Relaxed structures: GaN

In GaN, every Ga atom was replaced by B or Sc. Each began in the structure of GaN, and the atoms and the lattice relaxed within its symmetry.

ScN (P63/mmc), relaxed in PBEsol (VASP):
{"group": "P6_3/mmc", "cell": {"a": 3.697, "c": 4.461}, "sites": [["N", "2c", "1/3", "2/3", 0.25], ["Sc", "2d", "1/3", "2/3", 0.75]]}

ScN (P63mc), held on the lattice of GaN, relaxed in PBEsol (VASP):
{"group": "P6_3mc", "cell": {"a": 3.181, "c": 5.184}, "sites": [["N", "2b", "1/3", "2/3", 0.3775], ["Sc", "2b", "1/3", "2/3", 0.9975]]}
